Relaxed structures: ZrCo5

A uniaxial stress strained ZrCo5 along [111]. Positive strain is tensile. The atoms and the rest of the lattice relaxed, so that the only stress is the imposed one.

ZrCo5 (F-43m), spin-polarized, relaxed in PBEsol (VASP):
{"group": "F-43m", "cell": {"a": 6.619}, "sites": [["Co", "4d", 0.25, 0.25, 0.75], ["Co", "16e", 0.124, 0.124, 0.376], ["Zr", "4a", 0, 0, 0]]}

ZrCo5 (F-43m), spin-polarized, relaxed in LDA (our DFT code):
{"group": "F-43m", "cell": {"a": 6.547}, "sites": [["Co", "4c", 0.25, 0.25, 0.25], ["Co", "16e", 0.1239, 0.1239, 0.6239], ["Zr", "4a", 0, 0, 0]]}

ZrCo5 (F-43m), -1.2% uniaxial strain along [111], spin-polarized, relaxed in PBEsol (VASP):
{"group": "R3m", "cell": {"a": 4.698, "c": 11.326}, "sites": [["Co", "3a", 0, 0, 0.3759], ["Co", "3a", 0, 0, 0.7489], ["Co", "9b", 0.1683, 0.3366, 0.2084], ["Zr", "3a", 0, 0, 0.9999]]}

ZrCo5 (F-43m), -1.2% uniaxial strain along [111], spin-polarized, relaxed in LDA (our DFT code):
{"group": "R3m", "cell": {"a": 4.647, "c": 11.203}, "sites": [["Co", "3a", 0, 0, 0.2512], ["Co", "3a", 0, 0, 0.624], ["Co", "9b", 0.0034, 0.5017, 0.1249], ["Zr", "3a", 0, 0, 0.0002]]}

ZrCo5 (F-43m), -1.2% uniaxial strain along [111], spin-polarized, relaxed in r2SCAN (our DFT code):
{"group": "R3m", "cell": {"a": 4.769, "c": 11.502}, "sites": [["Co", "3a", 0, 0, 0.375], ["Co", "3a", 0, 0, 0.7492], ["Co", "9b", 0.1673, 0.3346, 0.2085], ["Zr", "3a", 0, 0, 0.0002]]}

ZrCo5 (F-43m), -2.4% uniaxial strain along [111], spin-polarized, relaxed in PBEsol (VASP):
{"group": "R3m", "cell": {"a": 4.716, "c": 11.189}, "sites": [["Co", "3a", 0, 0, 0.252], ["Co", "3a", 0, 0, 0.6243], ["Co", "9b", 0.0039, 0.5019, 0.1245], ["Zr", "3a", 0, 0, 0.0002]]}

ZrCo5 (F-43m), -2.4% uniaxial strain along [111], spin-polarized, relaxed in LDA (our DFT code):
{"group": "R3m", "cell": {"a": 4.665, "c": 11.067}, "sites": [["Co", "3a", 0, 0, 0.2521], ["Co", "3a", 0, 0, 0.6241], ["Co", "9b", 0.004, 0.502, 0.1245], ["Zr", "3a", 0, 0, 0.0004]]}

ZrCo5 (F-43m), -2.4% uniaxial strain along [111], spin-polarized, relaxed in r2SCAN (our DFT code):
{"group": "R3m", "cell": {"a": 4.789, "c": 11.362}, "sites": [["Co", "3a", 0, 0, 0.2522], ["Co", "3a", 0, 0, 0.6255], ["Co", "9b", 0.0027, 0.5013, 0.1245], ["Zr", "3a", 0, 0, 0.9989]]}

ZrCo5 (F-43m), -3.6% uniaxial strain along [111], spin-polarized, relaxed in PBEsol (VASP):
{"group": "R3m", "cell": {"a": 4.735, "c": 11.051}, "sites": [["Co", "3a", 0, 0, 0.2526], ["Co", "3a", 0, 0, 0.6245], ["Co", "9b", 0.0044, 0.5022, 0.1242], ["Zr", "3a", 0, 0, 0.0004]]}

ZrCo5 (F-43m), -3.6% uniaxial strain along [111], spin-polarized, relaxed in LDA (our DFT code):
{"group": "R3m", "cell": {"a": 4.684, "c": 10.931}, "sites": [["Co", "3a", 0, 0, 0.2527], ["Co", "3a", 0, 0, 0.6242], ["Co", "9b", 0.0046, 0.5023, 0.1242], ["Zr", "3a", 0, 0, 0.0006]]}

ZrCo5 (F-43m), -3.6% uniaxial strain along [111], spin-polarized, relaxed in r2SCAN (our DFT code):
{"group": "R3m", "cell": {"a": 4.809, "c": 11.223}, "sites": [["Co", "3a", 0, 0, 0.3743], ["Co", "3a", 0, 0, 0.7471], ["Co", "9b", 0.1685, 0.337, 0.209], ["Zr", "3a", 0, 0, 0.0014]]}

ZrCo5 (F-43m), -3.6% uniaxial strain along [111], other dimensions held, spin-polarized, relaxed in PBEsol (VASP):
{"group": "R3m", "cell": {"a": 4.68, "c": 11.051}, "sites": [["Co", "3a", 0, 0, 0.3757], ["Co", "3a", 0, 0, 0.7481], ["Co", "9b", 0.1686, 0.3373, 0.2089], ["Zr", "3a", 0, 0, 0.9997]]}

ZrCo5 (F-43m), -3.6% uniaxial strain along [111], other dimensions held, spin-polarized, relaxed in LDA (our DFT code):
{"group": "R3m", "cell": {"a": 4.629, "c": 10.931}, "sites": [["Co", "3a", 0, 0, 0.3759], ["Co", "3a", 0, 0, 0.748], ["Co", "9b", 0.1687, 0.3374, 0.2089], ["Zr", "3a", 0, 0, 0.9995]]}

ZrCo5 (F-43m), -3.6% uniaxial strain along [111], other dimensions held, spin-polarized, relaxed in r2SCAN (our DFT code):
{"group": "R3m", "cell": {"a": 4.753, "c": 11.223}, "sites": [["Co", "3a", 0, 0, 0.2525], ["Co", "3a", 0, 0, 0.6254], ["Co", "9b", 0.0033, 0.5016, 0.1244], ["Zr", "3a", 0, 0, 0.9987]]}
